Relaxed structures: MgGeO3

In MgGeO3, one Mg atom in 8 was replaced by P, Zr or Hf. All runs used one cell of 40 atoms, in which the atoms and the lattice relaxed.

P substituting for Mg in MgGeO3 (R-3), 1 in 8, spin-polarized, relaxed in r2SCAN (VASP):
{"group": "R3", "cell": {"a": 9.985, "c": 14.057}, "sites": [["Ge", "3a", 0, 0, 0.3473], ["Ge", "3a", 0, 0, 0.6555], ["Ge", "9b", 0.1625, 0.8284, 0.6764], ["Ge", "9b", 0.1654, 0.8287, 0.9936], ["Mg", "3a", 0, 0, 0.1427], ["Mg", "9b", 0.0013, 0.5014, 0.8625], ["Mg", "9b", 0.167, 0.3368, 0.4693], ["O", "9b", 0.0047, 0.8396, 0.7301], ["O", "9b", 0.0059, 0.3141, 0.0735], ["O", "9b", 0.0089, 0.8185, 0.08], ["O", "9b", 0.0223, 0.6675, 0.5883], ["O", "9b", 0.0347, 0.2171, 0.5814], ["O", "9b", 0.1517, 0.0006, 0.9308], ["O", "9b", 0.1588, 0.0141, 0.2592], ["O", "9b", 0.1741, 0.1522, 0.4127], ["P", "3a", 0, 0, 0.8813]]}

P substituting for Mg in MgGeO3 (R-3), 1 in 8, spin-polarized, relaxed in PBEsol (GPAW):
{"group": "R3", "cell": {"a": 10.025, "c": 14.073}, "sites": [["Ge", "3a", 0, 0, 0.3468], ["Ge", "3a", 0, 0, 0.6533], ["Ge", "9b", 0.1619, 0.8281, 0.6771], ["Ge", "9b", 0.1656, 0.8294, 0.9932], ["Mg", "3a", 0, 0, 0.1417], ["Mg", "9b", 0.0012, 0.5017, 0.8628], ["Mg", "9b", 0.1667, 0.3361, 0.4697], ["O", "9b", 0.0054, 0.8408, 0.7328], ["O", "9b", 0.006, 0.3143, 0.074], ["O", "9b", 0.0099, 0.8195, 0.0799], ["O", "9b", 0.0227, 0.6689, 0.5883], ["O", "9b", 0.0335, 0.2105, 0.5822], ["O", "9b", 0.1554, 0.0021, 0.9289], ["O", "9b", 0.1586, 0.0142, 0.2585], ["O", "9b", 0.1747, 0.1518, 0.4129], ["P", "3a", 0, 0, 0.8775]]}

Zr substituting for Mg in MgGeO3 (R-3), 1 in 8, relaxed in r2SCAN (VASP):
{"group": "R3", "cell": {"a": 10.038, "c": 13.803}, "sites": [["Ge", "3a", 0, 0, 0.3451], ["Ge", "3a", 0, 0, 0.6356], ["Ge", "9b", 0.0009, 0.4979, 0.6532], ["Ge", "9b", 0.1649, 0.8248, 0.6818], ["Mg", "3a", 0, 0, 0.1407], ["Mg", "9b", 0.0047, 0.5011, 0.8582], ["Mg", "9b", 0.0164, 0.5085, 0.1407], ["O", "9b", 0.006, 0.3205, 0.0741], ["O", "9b", 0.0131, 0.674, 0.5967], ["O", "9b", 0.0175, 0.8326, 0.0755], ["O", "9b", 0.0241, 0.8243, 0.7656], ["O", "9b", 0.0267, 0.184, 0.5848], ["O", "9b", 0.1574, 0.4795, 0.5872], ["O", "9b", 0.1578, 0.0139, 0.255], ["O", "9b", 0.1752, 0.1459, 0.412], ["Zr", "3a", 0, 0, 0.8241]]}

Zr substituting for Mg in MgGeO3 (R-3), 1 in 8, relaxed in PBEsol (GPAW):
{"group": "R3", "cell": {"a": 10.119, "c": 13.884}, "sites": [["Ge", "3a", 0, 0, 0.3456], ["Ge", "3a", 0, 0, 0.6229], ["Ge", "9b", 0.1652, 0.8317, 0.9897], ["Ge", "9b", 0.1666, 0.8308, 0.6799], ["Mg", "3a", 0, 0, 0.1386], ["Mg", "9b", 0.0081, 0.5023, 0.8609], ["Mg", "9b", 0.0097, 0.5038, 0.1365], ["O", "9b", 0.009, 0.317, 0.0762], ["O", "9b", 0.0109, 0.8226, 0.0789], ["O", "9b", 0.0176, 0.6755, 0.5943], ["O", "9b", 0.0191, 0.8429, 0.7548], ["O", "9b", 0.0294, 0.2105, 0.5837], ["O", "9b", 0.1579, 0.0171, 0.2569], ["O", "9b", 0.1628, 0.4956, 0.5915], ["O", "9b", 0.1745, 0.1482, 0.4137], ["Zr", "3a", 0, 0, 0.842]]}

Hf substituting for Mg in MgGeO3 (R-3), 1 in 8, relaxed in r2SCAN (VASP):
{"group": "R3", "cell": {"a": 10.074, "c": 13.816}, "sites": [["Ge", "3a", 0, 0, 0.3459], ["Ge", "3a", 0, 0, 0.6196], ["Ge", "9b", 0.0004, 0.5017, 0.6559], ["Ge", "9b", 0.1658, 0.8309, 0.6806], ["Hf", "3a", 0, 0, 0.8414], ["Mg", "3a", 0, 0, 0.1394], ["Mg", "9b", 0.0085, 0.5024, 0.8602], ["Mg", "9b", 0.0098, 0.5035, 0.1372], ["O", "9b", 0.0088, 0.3169, 0.0758], ["O", "9b", 0.0104, 0.8229, 0.0787], ["O", "9b", 0.0166, 0.6753, 0.5949], ["O", "9b", 0.0183, 0.8415, 0.7555], ["O", "9b", 0.029, 0.2116, 0.584], ["O", "9b", 0.1582, 0.017, 0.2572], ["O", "9b", 0.1632, 0.4965, 0.5909], ["O", "9b", 0.1741, 0.1484, 0.4137]]}

Hf substituting for Mg in MgGeO3 (R-3), 1 in 8, relaxed in PBEsol (GPAW):
{"group": "R3", "cell": {"a": 10.119, "c": 13.87}, "sites": [["Ge", "3a", 0, 0, 0.3457], ["Ge", "3a", 0, 0, 0.6223], ["Ge", "9b", 0, 0.5017, 0.6563], ["Ge", "9b", 0.1663, 0.831, 0.6801], ["Hf", "3a", 0, 0, 0.8423], ["Mg", "3a", 0, 0, 0.1385], ["Mg", "9b", 0.0081, 0.5024, 0.861], ["Mg", "9b", 0.0096, 0.5035, 0.1366], ["O", "9b", 0.0091, 0.3167, 0.0762], ["O", "9b", 0.0105, 0.8223, 0.079], ["O", "9b", 0.0176, 0.6757, 0.5943], ["O", "9b", 0.0181, 0.843, 0.7544], ["O", "9b", 0.0292, 0.2111, 0.584], ["O", "9b", 0.1579, 0.0172, 0.2569], ["O", "9b", 0.163, 0.4961, 0.5912], ["O", "9b", 0.1745, 0.1482, 0.4138]]}
